Crystal record: Cs2SnHgI6 (R-3)

Cs2SnHgI6 was modelled from Cs2SnHgBr6 (R-3) by replacing Br by I.

The geometry is from PBEsol (our DFT code, 420 eV cutoff) under symmetry constraints. Values from the machine-learned potential PET-OMAD-S and r2SCAN (our DFT code) follow a separate relaxation.

Computing times, on virtual CPUs of a shared AMD EPYC server
Method | k-points | One run
PBEsol (our DFT code) | 4×4×4 | 60 s on 1 CPU
r2SCAN (our DFT code) | 4×4×4 | 49 s on 1 CPU
TASK (VASP) | 4×4×4 | not given
HSE06 (PySCF) | 2×2×2 | not given
HSEsol (our DFT code) | 2×2×2 | 78 s on 1 CPU
PET-OMAD-S | n/a | under 1 s on 1 CPU
One run is the wall time to compute the 10-atom cell from scratch, at fixed geometry with those k-points, plus any analysis of its bands, orbitals and charges, which differs between methods. Semilocal runs correct the energies, forces and stresses of HSEsol (our DFT code) for a coarse k-mesh, and a single run's time leaves them out.

A machine-learned potential finds that this structure, once disturbed, distorts and gains at least 7 meV per atom. The formation energy's elemental references include the I2 molecule.

Trigonal, R-3 (No. 148, hexagonal axes), with a = 8.514 Å, c = 20.642 Å
I 18f (0.1331, 0.3311, 0.0827)
Sn 3b (0, 0, 1/2)
Cs 6c (0, 0, 0.2497)
Hg 3a (0, 0, 0)

Sn has 6 I at 3.03 Å; Hg has 6 I at 2.99 Å.

Property | PBEsol | PET-OMAD-S | r2SCAN
Formation energy (eV/atom) | −1.053 | −1.010 | −1.129
Volume per atom (Å³) | 43.19 | 43.04 | 45.28
Highest TO phonon at Γ (cm⁻¹) | 115 | 106 | 105

It has no band gap in PBEsol. It has none in HSEsol either.

At 0 K, PBEsol finds a vibration that is very soft or unstable.